Relaxed structures: Mn3Ga2Al

Films of Mn3Ga2Al with (100) faces were cut to different thicknesses. Each has the bulk's composition, and bare surfaces. Indices refer to the conventional cell of the ordered crystal (Cmmm). On the tetragonal axes of the simpler crystal in which Al and Ga aren't told apart, (100) is of the type {110}. The in-plane lattice was held at the bulk's, and all atoms relaxed.

The (100) surface of Mn3Ga2Al (Cmmm), 3.8 Å film, spin-polarized, relaxed in r2SCAN:
12
Lattice="3.729 0 0 0 11.4077 0 0 0 14.8978" pbc="T T F"
Mn 0 1.963 6.338
Mn 0 9.445 6.338
Al 1.865 0 6.398
Mn 0 5.704 6.447
Ga 1.865 3.833 6.518
Ga 1.865 7.575 6.518
Ga 1.865 1.871 8.38
Ga 1.865 9.537 8.38
Mn 0 0 8.451
Al 1.865 5.704 8.5
Mn 0 3.741 8.559
Mn 0 7.667 8.559

The (100) surface of Mn3Ga2Al (Cmmm), 3.8 Å film, spin-polarized, relaxed in PBEsol:
12
Lattice="3.5327 0 0 0 11.4004 0 0 0 14.8978" pbc="T T F"
Al 1.766 0 6.371
Ga 1.766 3.829 6.434
Ga 1.766 7.572 6.434
Mn 0 1.949 6.483
Mn 0 9.452 6.483
Mn 0 5.7 6.567
Mn 0 0 8.33
Mn 0 3.751 8.415
Mn 0 7.649 8.415
Ga 1.766 1.871 8.464
Al 1.766 5.7 8.527
Ga 1.766 9.529 8.464

The (100) surface of Mn3Ga2Al (Cmmm), 5.7 Å film, spin-polarized, relaxed in r2SCAN:
18
Lattice="3.729 0 0 0 11.4077 0 0 0 16.7955" pbc="T T F"
Mn 0 5.704 6.326
Al 1.865 0 6.386
Mn 0 1.939 6.363
Ga 1.865 3.814 6.385
Ga 1.865 7.594 6.385
Mn 0 9.469 6.363
Mn 0 0 8.398
Ga 1.865 1.898 8.398
Mn 0 3.831 8.398
Al 1.865 5.704 8.398
Mn 0 7.577 8.398
Ga 1.865 9.509 8.398
Al 1.865 0 10.41
Mn 0 1.939 10.432
Ga 1.865 3.814 10.41
Ga 1.865 7.594 10.41
Mn 0 9.469 10.432
Mn 0 5.704 10.47

The (100) surface of Mn3Ga2Al (Cmmm), 5.7 Å film, spin-polarized, relaxed in PBEsol:
18
Lattice="3.5327 0 0 0 11.4004 0 0 0 16.7955" pbc="T T F"
Al 1.766 0 6.386
Ga 1.766 3.823 6.379
Ga 1.766 7.577 6.379
Mn 0 5.7 6.497
Mn 0 1.943 6.577
Mn 0 9.457 6.577
Mn 0 0 8.398
Ga 1.766 1.891 8.398
Mn 0 3.819 8.398
Al 1.766 5.7 8.398
Mn 0 7.581 8.398
Ga 1.766 9.51 8.398
Mn 0 1.943 10.218
Mn 0 9.457 10.218
Mn 0 5.7 10.299
Al 1.766 0 10.409
Ga 1.766 3.823 10.416
Ga 1.766 7.577 10.416

The (100) surface of Mn3Ga2Al (Cmmm), 7.6 Å film, spin-polarized, relaxed in r2SCAN:
24
Lattice="3.729 0 0 0 11.4077 0 0 0 18.6933" pbc="T T F"
Al 1.865 0 6.349
Mn 0 1.96 6.342
Mn 0 5.704 6.345
Mn 0 9.448 6.342
Ga 1.865 3.822 6.395
Ga 1.865 7.586 6.395
Mn 0 0 8.349
Ga 1.865 1.893 8.338
Ga 1.865 9.515 8.338
Mn 0 3.824 8.412
Al 1.865 5.704 8.37
Mn 0 7.584 8.412
Al 1.865 0 10.323
Mn 0 1.88 10.281
Mn 0 5.704 10.344
Mn 0 9.527 10.281
Ga 1.865 3.811 10.355
Ga 1.865 7.597 10.355
Mn 0 0 12.348
Ga 1.865 1.882 12.298
Al 1.865 5.704 12.344
Ga 1.865 9.526 12.298
Mn 0 3.744 12.352
Mn 0 7.664 12.352

The (100) surface of Mn3Ga2Al (Cmmm), 7.6 Å film, spin-polarized, relaxed in PBEsol:
24
Lattice="3.5327 0 0 0 11.4004 0 0 0 18.6933" pbc="T T F"
Al 1.766 0 6.373
Ga 1.766 3.83 6.417
Ga 1.766 7.57 6.417
Mn 0 1.959 6.563
Mn 0 5.7 6.578
Mn 0 9.441 6.563
Mn 0 0 8.359
Ga 1.766 1.886 8.375
Mn 0 3.806 8.439
Al 1.766 5.7 8.408
Mn 0 7.594 8.439
Ga 1.766 9.515 8.375
Al 1.766 0 10.285
Mn 0 1.894 10.255
Ga 1.766 3.814 10.318
Mn 0 5.7 10.335
Ga 1.766 7.586 10.318
Mn 0 9.507 10.255
Mn 0 0 12.116
Mn 0 3.741 12.13
Mn 0 7.66 12.13
Ga 1.766 1.87 12.276
Al 1.766 5.7 12.321
Ga 1.766 9.53 12.276
